Relaxed structures: CuS

Films of CuS with (001) faces were cut to different thicknesses. Each has the bulk's composition, and bare surfaces. The in-plane lattice was held at the bulk's, and all atoms relaxed.

CuS (Cmcm), relaxed in LDA (VASP):
{"group": "Cmcm", "cell": {"a": 3.658, "b": 6.512, "c": 15.882}, "sites": [["Cu", "4c", 0, 0.4152, 0.75], ["Cu", "8f", 0, 0.3413, 0.1095], ["S", "4c", 0, 0.2575, 0.25], ["S", "8f", 0, 0.0092, 0.0658]]}

The (001) surface of CuS (Cmcm), 5.3 Å film, relaxed in LDA (VASP):
4
Lattice="3.7347 -0.0014 0 -1.7902 3.1899 0 0 0 16.4706" pbc="T T F"
S 0.935 0.525 6.805
Cu 1.012 2.665 7.364
Cu 0.932 0.523 9.106
S 1.01 2.664 9.666

The (001) surface of CuS (Cmcm), 13.2 Å film, relaxed in LDA (VASP):
10
Lattice="3.7347 -0.0014 0 -1.7902 3.1899 0 0 0 24.3924" pbc="T T F"
Cu 0.048 2.124 6.923
S 1.912 3.17 7.123
S 0.051 0.029 9.288
Cu 1.934 1.085 9.998
S 1.397 0.784 12.196
Cu -0.482 1.827 12.196
Cu 1.934 1.085 14.394
S 0.051 0.029 15.104
S 1.912 3.17 17.269
Cu 0.048 2.124 17.469

The (001) surface of CuS (Cmcm), 21.1 Å film, relaxed in LDA (VASP):
16
Lattice="3.7347 -0.0014 0 -1.7902 3.1899 0 0 0 32.3142" pbc="T T F"
Cu 0.04 2.12 6.915
S 1.904 3.166 7.114
S 0.048 0.027 9.279
Cu 1.93 1.083 9.997
S 1.423 0.798 12.198
Cu -0.456 1.842 12.173
Cu 1.939 1.088 14.426
S 0.053 0.03 15.11
S 1.891 3.159 17.204
Cu 0.005 2.1 17.888
Cu 2.4 1.347 20.141
S 0.522 2.39 20.116
Cu 0.015 2.106 22.317
S 1.896 3.161 23.035
S 0.04 0.023 25.2
Cu 1.904 1.069 25.399
